Relaxed structures: YSc3Zn8

One point defect at a time was put into YSc3Zn8: Zn-on-Sc antisite (next to 3 Sc, 1 Y and 12 Zn); Zn vacancy (site 2 of 4). The perfect cell has 36 atoms. Its lattice was held, and the atoms relaxed.

YSc3Zn8 (P3m1), relaxed in r2SCAN+rVV10:
{"group": "P3m1", "cell": {"a": 5.261, "c": 8.463}, "sites": [["Sc", "1a", 0, 0, 0.6206], ["Sc", "1c", "2/3", "1/3", 0.1362], ["Sc", "1c", "2/3", "1/3", 0.509], ["Y", "1a", 0, 0, 0.0015], ["Zn", "1b", "1/3", "2/3", 0.0672], ["Zn", "1b", "1/3", "2/3", 0.5652], ["Zn", "3d", 0.1633, 0.3267, 0.3202], ["Zn", "3d", 0.5043, 0.0086, 0.8121]]}

A neutral Zn-on-Sc antisite (next to 3 Sc, 1 Y and 12 Zn) in YSc3Zn8 (P3m1), 36-atom cell, relaxed in r2SCAN:
{"group": "P31m", "cell": {"a": 9.149, "c": 8.504}, "sites": [["Sc", "2b", "1/3", "2/3", 0.6149], ["Sc", "3c", 0, 0.6652, 0.1389], ["Sc", "3c", 0, 0.6855, 0.5139], ["Y", "1a", 0, 0, 0.9941], ["Y", "2b", "1/3", "2/3", 0.0033], ["Zn", "1a", 0, 0, 0.6283], ["Zn", "3c", 0, 0.1613, 0.3198], ["Zn", "3c", 0, 0.3361, 0.0643], ["Zn", "3c", 0, 0.3422, 0.5644], ["Zn", "3c", 0, 0.507, 0.8095], ["Zn", "6d", 0.1662, 0.8289, 0.8138], ["Zn", "6d", 0.1706, 0.4998, 0.3192]]}

A neutral Zn-on-Sc antisite (next to 3 Sc, 1 Y and 12 Zn) in YSc3Zn8 (P3m1), 36-atom cell, relaxed in PBEsol:
{"group": "P31m", "cell": {"a": 9.101, "c": 8.389}, "sites": [["Sc", "2b", "1/3", "2/3", 0.6124], ["Sc", "3c", 0, 0.6644, 0.1389], ["Sc", "3c", 0, 0.6856, 0.5153], ["Y", "1a", 0, 0, 0.9952], ["Y", "2b", "1/3", "2/3", 0.0017], ["Zn", "1a", 0, 0, 0.6277], ["Zn", "3c", 0, 0.1615, 0.32], ["Zn", "3c", 0, 0.3365, 0.0646], ["Zn", "3c", 0, 0.3428, 0.5647], ["Zn", "3c", 0, 0.5074, 0.8102], ["Zn", "6d", 0.1661, 0.8295, 0.8147], ["Zn", "6d", 0.1707, 0.4997, 0.3183]]}

A neutral Zn vacancy (site 2 of 4) in YSc3Zn8 (P3m1), 36-atom cell, relaxed in r2SCAN:
{"group": "P31m", "cell": {"a": 9.149, "c": 8.504}, "sites": [["Sc", "3c", 0, 0.3313, 0.4963], ["Sc", "3c", 0, 0.3573, 0.1298], ["Sc", "3c", 0, 0.6653, 0.6298], ["Y", "3c", 0, 0.69, 0.0102], ["Zn", "1a", 0, 0, 0.567], ["Zn", "2b", "1/3", "2/3", 0.0667], ["Zn", "2b", "1/3", "2/3", 0.5656], ["Zn", "3c", 0, 0.1706, 0.806], ["Zn", "3c", 0, 0.8348, 0.3242], ["Zn", "6d", 0.1601, 0.4972, 0.8133], ["Zn", "6d", 0.1641, 0.6709, 0.3204]]}

A neutral Zn vacancy (site 2 of 4) in YSc3Zn8 (P3m1), 36-atom cell, relaxed in PBEsol:
{"group": "P31m", "cell": {"a": 9.101, "c": 8.389}, "sites": [["Sc", "3c", 0, 0.3311, 0.4967], ["Sc", "3c", 0, 0.3572, 0.1282], ["Sc", "3c", 0, 0.6649, 0.6291], ["Y", "3c", 0, 0.6902, 0.0109], ["Zn", "1a", 0, 0, 0.5676], ["Zn", "2b", "1/3", "2/3", 0.0667], ["Zn", "2b", "1/3", "2/3", 0.5661], ["Zn", "3c", 0, 0.1704, 0.8071], ["Zn", "3c", 0, 0.835, 0.3236], ["Zn", "6d", 0.1606, 0.4972, 0.8134], ["Zn", "6d", 0.1644, 0.6708, 0.3204]]}

A neutral Zn vacancy (site 2 of 4) in YSc3Zn8 (P3m1), 36-atom cell, relaxed in r2SCAN+rVV10:
{"group": "P31m", "cell": {"a": 9.112, "c": 8.463}, "sites": [["Sc", "3c", 0, 0.3313, 0.5036], ["Sc", "3c", 0, 0.3563, 0.8706], ["Sc", "3c", 0, 0.6652, 0.3702], ["Y", "3c", 0, 0.6895, 0.9897], ["Zn", "1a", 0, 0, 0.433], ["Zn", "2b", "1/3", "2/3", 0.4343], ["Zn", "2b", "1/3", "2/3", 0.9333], ["Zn", "3c", 0, 0.1705, 0.1936], ["Zn", "3c", 0, 0.8349, 0.6763], ["Zn", "6d", 0.1603, 0.4973, 0.1867], ["Zn", "6d", 0.1642, 0.6707, 0.6795]]}
